Relaxed structures: AlB5P5As

A uniaxial stress strained AlB5P5As along [010]. Positive strain is tensile. Indices refer to the conventional cell of the ordered crystal (Pm). The atoms and the rest of the lattice relaxed, so that the only stress is the imposed one.

AlB5P5As (Pm), relaxed in r2SCAN+SOC (our DFT code):
{"group": "Pm", "cell": {"a": 5.84, "b": 3.323, "c": 8.264, "beta": 90.21}, "sites": [["Al", "1a", 0.3262, 0, 0.3444], ["As", "1b", 0.5295, 0.5, 0.2258], ["B", "1a", 0.6726, 0, 0.6662], ["B", "1a", 0.9934, 0, 0.0009], ["B", "1b", 0.1581, 0.5, 0.6843], ["B", "1b", 0.5057, 0.5, 0.9776], ["B", "1b", 0.8418, 0.5, 0.3322], ["P", "1a", 0.3304, 0, 0.6184], ["P", "1a", 0.673, 0, 0.9041], ["P", "1a", 0.9755, 0, 0.2419], ["P", "1b", 0.1602, 0.5, 0.9234], ["P", "1b", 0.8335, 0.5, 0.5807]]}

AlB5P5As (Pm), relaxed in rMS-RPBEl (VASP):
{"group": "Pm", "cell": {"a": 5.859, "b": 3.332, "c": 8.299, "beta": 90.2}, "sites": [["Al", "1a", 0.326, 0, 0.345], ["As", "1b", 0.5305, 0.5, 0.2249], ["B", "1a", 0.6731, 0, 0.6659], ["B", "1a", 0.9928, 0, 0.0013], ["B", "1b", 0.1576, 0.5, 0.6848], ["B", "1b", 0.5052, 0.5, 0.976], ["B", "1b", 0.843, 0.5, 0.3329], ["P", "1a", 0.3305, 0, 0.6193], ["P", "1a", 0.6729, 0, 0.9037], ["P", "1a", 0.9752, 0, 0.2421], ["P", "1b", 0.1597, 0.5, 0.9237], ["P", "1b", 0.8337, 0.5, 0.5805]]}

AlB5P5As (Pm), relaxed in HISS (our DFT code):
{"group": "Pm", "cell": {"a": 5.801, "b": 3.302, "c": 8.215, "beta": 90.23}, "sites": [["Al", "1a", 0.3265, 0, 0.3445], ["As", "1b", 0.53, 0.5, 0.2254], ["B", "1a", 0.6727, 0, 0.6661], ["B", "1a", 0.9933, 0, 0.0009], ["B", "1b", 0.1578, 0.5, 0.6843], ["B", "1b", 0.5055, 0.5, 0.9774], ["B", "1b", 0.8418, 0.5, 0.3325], ["P", "1a", 0.3304, 0, 0.6188], ["P", "1a", 0.673, 0, 0.9041], ["P", "1a", 0.9752, 0, 0.2419], ["P", "1b", 0.1602, 0.5, 0.9234], ["P", "1b", 0.8335, 0.5, 0.5808]]}

AlB5P5As (Pm), -1% uniaxial strain along [010], relaxed in r2SCAN (our DFT code):
{"group": "Pm", "cell": {"a": 5.85, "b": 3.29, "c": 8.273, "beta": 90.31}, "sites": [["Al", "1a", 0.3253, 0, 0.345], ["As", "1b", 0.5303, 0.5, 0.2253], ["B", "1a", 0.6725, 0, 0.6663], ["B", "1a", 0.9932, 0, 0.0009], ["B", "1b", 0.158, 0.5, 0.6845], ["B", "1b", 0.5056, 0.5, 0.9774], ["B", "1b", 0.8416, 0.5, 0.3324], ["P", "1a", 0.3307, 0, 0.6186], ["P", "1a", 0.6732, 0, 0.9039], ["P", "1a", 0.9758, 0, 0.2417], ["P", "1b", 0.1603, 0.5, 0.9233], ["P", "1b", 0.8335, 0.5, 0.5807]]}

AlB5P5As (Pm), -1% uniaxial strain along [010], relaxed in PBEsol (our DFT code):
{"group": "Pm", "cell": {"a": 5.832, "b": 3.256, "c": 8.264, "beta": 90.32}, "sites": [["Al", "1a", 0.3227, 0, 0.3484], ["As", "1b", 0.5328, 0.5, 0.2224], ["B", "1a", 0.6733, 0, 0.6657], ["B", "1a", 0.9925, 0, 0.001], ["B", "1b", 0.1569, 0.5, 0.6852], ["B", "1b", 0.5046, 0.5, 0.9749], ["B", "1b", 0.8424, 0.5, 0.3332], ["P", "1a", 0.3316, 0, 0.6218], ["P", "1a", 0.6743, 0, 0.9029], ["P", "1a", 0.975, 0, 0.2405], ["P", "1b", 0.1597, 0.5, 0.9238], ["P", "1b", 0.8343, 0.5, 0.5803]]}

AlB5P5As (Pm), -1% uniaxial strain along [010], relaxed in r2SCAN+SOC (our DFT code):
{"group": "Pm", "cell": {"a": 5.849, "b": 3.29, "c": 8.273, "beta": 90.3}, "sites": [["Al", "1a", 0.3252, 0, 0.345], ["As", "1b", 0.5301, 0.5, 0.2253], ["B", "1a", 0.6726, 0, 0.6663], ["B", "1a", 0.9932, 0, 0.0009], ["B", "1b", 0.1581, 0.5, 0.6845], ["B", "1b", 0.5056, 0.5, 0.9775], ["B", "1b", 0.8415, 0.5, 0.3324], ["P", "1a", 0.3308, 0, 0.6185], ["P", "1a", 0.6732, 0, 0.904], ["P", "1a", 0.9757, 0, 0.2417], ["P", "1b", 0.1603, 0.5, 0.9233], ["P", "1b", 0.8336, 0.5, 0.5807]]}

AlB5P5As (Pm), -1% uniaxial strain along [010], relaxed in rMS-RPBEl (VASP):
{"group": "Pm", "cell": {"a": 5.869, "b": 3.298, "c": 8.309, "beta": 90.27}, "sites": [["Al", "1a", 0.3248, 0, 0.3458], ["As", "1b", 0.5313, 0.5, 0.2242], ["B", "1a", 0.6731, 0, 0.6661], ["B", "1a", 0.9925, 0, 0.0013], ["B", "1b", 0.1577, 0.5, 0.685], ["B", "1b", 0.5049, 0.5, 0.9757], ["B", "1b", 0.8426, 0.5, 0.3331], ["P", "1a", 0.331, 0, 0.6195], ["P", "1a", 0.6731, 0, 0.9035], ["P", "1a", 0.9754, 0, 0.2418], ["P", "1b", 0.1597, 0.5, 0.9236], ["P", "1b", 0.8339, 0.5, 0.5805]]}

AlB5P5As (Pm), -1% uniaxial strain along [010], relaxed in HISS (our DFT code):
{"group": "Pm", "cell": {"a": 5.81, "b": 3.269, "c": 8.223, "beta": 90.32}, "sites": [["Al", "1a", 0.3259, 0, 0.3448], ["As", "1b", 0.5307, 0.5, 0.2249], ["B", "1a", 0.6726, 0, 0.6662], ["B", "1a", 0.9931, 0, 0.0009], ["B", "1b", 0.1577, 0.5, 0.6844], ["B", "1b", 0.5053, 0.5, 0.9774], ["B", "1b", 0.8414, 0.5, 0.3326], ["P", "1a", 0.3308, 0, 0.6188], ["P", "1a", 0.6731, 0, 0.904], ["P", "1a", 0.9755, 0, 0.2418], ["P", "1b", 0.1603, 0.5, 0.9233], ["P", "1b", 0.8336, 0.5, 0.5808]]}

AlB5P5As (Pm), +1% uniaxial strain along [010], relaxed in r2SCAN (our DFT code):
{"group": "Pm", "cell": {"a": 5.831, "b": 3.356, "c": 8.256, "beta": 90.13}, "sites": [["Al", "1a", 0.3268, 0, 0.344], ["As", "1b", 0.5289, 0.5, 0.2263], ["B", "1a", 0.6726, 0, 0.666], ["B", "1a", 0.9935, 0, 0.0009], ["B", "1b", 0.1581, 0.5, 0.6841], ["B", "1b", 0.506, 0.5, 0.9776], ["B", "1b", 0.8422, 0.5, 0.3322], ["P", "1a", 0.3301, 0, 0.6184], ["P", "1a", 0.6729, 0, 0.9042], ["P", "1a", 0.9753, 0, 0.2421], ["P", "1b", 0.1601, 0.5, 0.9234], ["P", "1b", 0.8333, 0.5, 0.5807]]}

AlB5P5As (Pm), +1% uniaxial strain along [010], relaxed in PBEsol (our DFT code):
{"group": "Pm", "cell": {"a": 5.808, "b": 3.321, "c": 8.236, "beta": 90.15}, "sites": [["Al", "1a", 0.3254, 0, 0.3463], ["As", "1b", 0.5309, 0.5, 0.2241], ["B", "1a", 0.6732, 0, 0.6653], ["B", "1a", 0.9931, 0, 0.001], ["B", "1b", 0.1571, 0.5, 0.6847], ["B", "1b", 0.5054, 0.5, 0.9756], ["B", "1b", 0.8431, 0.5, 0.3328], ["P", "1a", 0.3304, 0, 0.6211], ["P", "1a", 0.6736, 0, 0.9034], ["P", "1a", 0.9745, 0, 0.2414], ["P", "1b", 0.1596, 0.5, 0.924], ["P", "1b", 0.8336, 0.5, 0.5802]]}

AlB5P5As (Pm), +1% uniaxial strain along [010], relaxed in rMS-RPBEl (VASP):
{"group": "Pm", "cell": {"a": 5.849, "b": 3.365, "c": 8.291, "beta": 90.11}, "sites": [["Al", "1a", 0.3268, 0, 0.3446], ["As", "1b", 0.5298, 0.5, 0.2254], ["B", "1a", 0.6731, 0, 0.6658], ["B", "1a", 0.9929, 0, 0.0013], ["B", "1b", 0.1576, 0.5, 0.6846], ["B", "1b", 0.5054, 0.5, 0.9761], ["B", "1b", 0.8433, 0.5, 0.3328], ["P", "1a", 0.3301, 0, 0.6192], ["P", "1a", 0.6728, 0, 0.9038], ["P", "1a", 0.975, 0, 0.2423], ["P", "1b", 0.1596, 0.5, 0.9237], ["P", "1b", 0.8335, 0.5, 0.5805]]}

AlB5P5As (Pm), +1% uniaxial strain along [010], relaxed in HISS (our DFT code):
{"group": "Pm", "cell": {"a": 5.792, "b": 3.335, "c": 8.207, "beta": 90.14}, "sites": [["Al", "1a", 0.3271, 0, 0.3441], ["As", "1b", 0.5295, 0.5, 0.2258], ["B", "1a", 0.6727, 0, 0.666], ["B", "1a", 0.9934, 0, 0.0008], ["B", "1b", 0.1579, 0.5, 0.6841], ["B", "1b", 0.5058, 0.5, 0.9774], ["B", "1b", 0.8421, 0.5, 0.3323], ["P", "1a", 0.3301, 0, 0.6188], ["P", "1a", 0.6728, 0, 0.9042], ["P", "1a", 0.975, 0, 0.2421], ["P", "1b", 0.1601, 0.5, 0.9235], ["P", "1b", 0.8334, 0.5, 0.5809]]}

AlB5P5As (Pm), +2% uniaxial strain along [010], relaxed in r2SCAN (our DFT code):
{"group": "Pm", "cell": {"a": 5.821, "b": 3.389, "c": 8.248, "beta": 90.04}, "sites": [["Al", "1a", 0.3275, 0, 0.3437], ["As", "1b", 0.5283, 0.5, 0.2267], ["B", "1a", 0.6727, 0, 0.6659], ["B", "1a", 0.9936, 0, 0.0009], ["B", "1b", 0.1582, 0.5, 0.684], ["B", "1b", 0.5061, 0.5, 0.9776], ["B", "1b", 0.8425, 0.5, 0.3321], ["P", "1a", 0.3298, 0, 0.6184], ["P", "1a", 0.6729, 0, 0.9043], ["P", "1a", 0.9751, 0, 0.2422], ["P", "1b", 0.1601, 0.5, 0.9235], ["P", "1b", 0.8333, 0.5, 0.5807]]}

AlB5P5As (Pm), +2% uniaxial strain along [010], relaxed in PBEsol (our DFT code):
{"group": "Pm", "cell": {"a": 5.796, "b": 3.354, "c": 8.225, "beta": 90.06}, "sites": [["Al", "1a", 0.3266, 0, 0.3456], ["As", "1b", 0.5301, 0.5, 0.2247], ["B", "1a", 0.6733, 0, 0.6652], ["B", "1a", 0.9935, 0, 0.001], ["B", "1b", 0.1571, 0.5, 0.6845], ["B", "1b", 0.5057, 0.5, 0.9758], ["B", "1b", 0.8435, 0.5, 0.3326], ["P", "1a", 0.3298, 0, 0.621], ["P", "1a", 0.6733, 0, 0.9035], ["P", "1a", 0.9743, 0, 0.2417], ["P", "1b", 0.1594, 0.5, 0.9241], ["P", "1b", 0.8334, 0.5, 0.5802]]}

AlB5P5As (Pm), +2% uniaxial strain along [010], relaxed in rMS-RPBEl (VASP):
{"group": "Pm", "cell": {"a": 5.84, "b": 3.398, "c": 8.283, "beta": 90.02}, "sites": [["Al", "1a", 0.3274, 0, 0.3442], ["As", "1b", 0.5292, 0.5, 0.2259], ["B", "1a", 0.6732, 0, 0.6657], ["B", "1a", 0.9931, 0, 0.0012], ["B", "1b", 0.1577, 0.5, 0.6844], ["B", "1b", 0.5057, 0.5, 0.9761], ["B", "1b", 0.8436, 0.5, 0.3327], ["P", "1a", 0.3298, 0, 0.6192], ["P", "1a", 0.6727, 0, 0.9039], ["P", "1a", 0.9747, 0, 0.2424], ["P", "1b", 0.1595, 0.5, 0.9238], ["P", "1b", 0.8334, 0.5, 0.5805]]}

AlB5P5As (Pm), +2% uniaxial strain along [010], relaxed in HISS (our DFT code):
{"group": "Pm", "cell": {"a": 5.783, "b": 3.368, "c": 8.199, "beta": 90.05}, "sites": [["Al", "1a", 0.3277, 0, 0.3437], ["As", "1b", 0.5289, 0.5, 0.2263], ["B", "1a", 0.6728, 0, 0.6659], ["B", "1a", 0.9936, 0, 0.0008], ["B", "1b", 0.158, 0.5, 0.6839], ["B", "1b", 0.506, 0.5, 0.9774], ["B", "1b", 0.8424, 0.5, 0.3323], ["P", "1a", 0.3298, 0, 0.6188], ["P", "1a", 0.6727, 0, 0.9043], ["P", "1a", 0.9747, 0, 0.2422], ["P", "1b", 0.16, 0.5, 0.9236], ["P", "1b", 0.8332, 0.5, 0.5809]]}

AlB5P5As (Pm), +2% uniaxial strain along [010], other dimensions held, relaxed in r2SCAN (our DFT code):
{"group": "Pm", "cell": {"a": 5.84, "b": 3.389, "c": 8.264, "beta": 90.21}, "sites": [["Al", "1a", 0.3276, 0, 0.3435], ["As", "1b", 0.5284, 0.5, 0.2267], ["B", "1a", 0.6724, 0, 0.6661], ["B", "1a", 0.9937, 0, 0.0009], ["B", "1b", 0.1581, 0.5, 0.684], ["B", "1b", 0.5062, 0.5, 0.9778], ["B", "1b", 0.8424, 0.5, 0.332], ["P", "1a", 0.3296, 0, 0.6182], ["P", "1a", 0.6729, 0, 0.9043], ["P", "1a", 0.9752, 0, 0.2423], ["P", "1b", 0.1602, 0.5, 0.9234], ["P", "1b", 0.8331, 0.5, 0.5808]]}

AlB5P5As (Pm), +2% uniaxial strain along [010], other dimensions held, relaxed in PBEsol (our DFT code):
{"group": "Pm", "cell": {"a": 5.82, "b": 3.354, "c": 8.249, "beta": 90.23}, "sites": [["Al", "1a", 0.3266, 0, 0.3454], ["As", "1b", 0.5302, 0.5, 0.2248], ["B", "1a", 0.673, 0, 0.6654], ["B", "1a", 0.9935, 0, 0.0011], ["B", "1b", 0.1572, 0.5, 0.6845], ["B", "1b", 0.5059, 0.5, 0.976], ["B", "1b", 0.8432, 0.5, 0.3325], ["P", "1a", 0.3297, 0, 0.6207], ["P", "1a", 0.6734, 0, 0.9036], ["P", "1a", 0.9743, 0, 0.2417], ["P", "1b", 0.1597, 0.5, 0.924], ["P", "1b", 0.8333, 0.5, 0.5803]]}

AlB5P5As (Pm), +2% uniaxial strain along [010], other dimensions held, relaxed in rMS-RPBEl (VASP):
{"group": "Pm", "cell": {"a": 5.859, "b": 3.398, "c": 8.299, "beta": 90.2}, "sites": [["Al", "1a", 0.3275, 0, 0.344], ["As", "1b", 0.5293, 0.5, 0.2259], ["B", "1a", 0.6729, 0, 0.6658], ["B", "1a", 0.9932, 0, 0.0012], ["B", "1b", 0.1577, 0.5, 0.6844], ["B", "1b", 0.5058, 0.5, 0.9763], ["B", "1b", 0.8434, 0.5, 0.3326], ["P", "1a", 0.3297, 0, 0.619], ["P", "1a", 0.6728, 0, 0.9039], ["P", "1a", 0.9748, 0, 0.2425], ["P", "1b", 0.1597, 0.5, 0.9237], ["P", "1b", 0.8333, 0.5, 0.5806]]}

AlB5P5As (Pm), +2% uniaxial strain along [010], other dimensions held, relaxed in HISS (our DFT code):
{"group": "Pm", "cell": {"a": 5.802, "b": 3.368, "c": 8.216, "beta": 90.23}, "sites": [["Al", "1a", 0.3279, 0, 0.3436], ["As", "1b", 0.529, 0.5, 0.2263], ["B", "1a", 0.6725, 0, 0.666], ["B", "1a", 0.9937, 0, 0.0008], ["B", "1b", 0.158, 0.5, 0.684], ["B", "1b", 0.5061, 0.5, 0.9775], ["B", "1b", 0.8423, 0.5, 0.3322], ["P", "1a", 0.3296, 0, 0.6186], ["P", "1a", 0.6728, 0, 0.9043], ["P", "1a", 0.9749, 0, 0.2423], ["P", "1b", 0.1602, 0.5, 0.9235], ["P", "1b", 0.8331, 0.5, 0.581]]}
